Crystal record: LiAgCO3 (P21/c)

This crystal was built from Ag2CO3 (P21/m) by replacing 50% of the Ag by Li in an ordered pattern, then rearranging the Li and Ag atoms into a pattern of space group P21.

We optimised the atoms and lattice with plane-wave PBEsol in VASP, keeping the symmetry. We then ran the hybrid HSE06@PBE (GPAW) on the result.

Computing times, on virtual CPUs of a shared server
Method | k-points | One run
PBEsol (VASP) | 5×4×3 | not given
HSE06@PBE (GPAW) | 3×2×2 | 4.5 min on 6 CPUs
One run is the wall time to compute the 24-atom cell from scratch, at fixed geometry with those k-points, plus any analysis of its bands, orbitals and charges, which differs between methods.

The HSE06@PBE k-mesh misses a band edge, which was reached by a step of 0.11 eV along the PBEsol bands. The formation energy's elemental references include diamond-cubic C.

data_LiAgCO3
_symmetry_space_group_name_H-M 'P21/c'
_symmetry_Int_Tables_number 14
_cell_length_a 5.277
_cell_length_b 9.137
_cell_length_c 6.96
_cell_angle_alpha 90
_cell_angle_beta 122.64
_cell_angle_gamma 90
loop_
_atom_site_label
_atom_site_fract_x
_atom_site_fract_y
_atom_site_fract_z
C1 0.2629 0.2452 0.2965
O1 0.4094 0.3551 0.2846
O2 0.3806 0.1163 0.3405
O3 0.0024 0.2667 0.2692
Li1 0.6778 0.4049 0.1803
Ag1 0.2023 0.5658 0.2261

Property | Method and value
Band gap (eV) | PBEsol gives 1.93, HSE06@PBE gives 3.48
Formation energy (eV/atom) | PBEsol gives −1.350
Volume per atom (Å³) | PBEsol gives 11.77
Harmonic-mean electron mass (m_e) | PBEsol gives 1.068

In PBEsol the gap is indirect; the valence edge is mainly O p and Ag d. Local-orbital PBEsol+D3 in the program SIESTA has no result, as it relaxes the crystal to another structure. The machine-learned potential MACE-MPA-0 has no result, as it relaxes the crystal to another structure.